Relaxed structures: WSi2

The crystal structure of WSi2 was changed from P6222 to MoSi2 type or fluorite. The composition was held, and the atoms and the lattice relaxed within each structure's symmetry.

WSi2 (Fm-3m), unstable to distortion according to a learned potential, relaxed in PBE (GPAW):
{"group": "Fm-3m", "cell": {"a": 5.895}, "sites": [["Si", "8c", 0.25, 0.25, 0.25], ["W", "4a", 0, 0, 0]]}
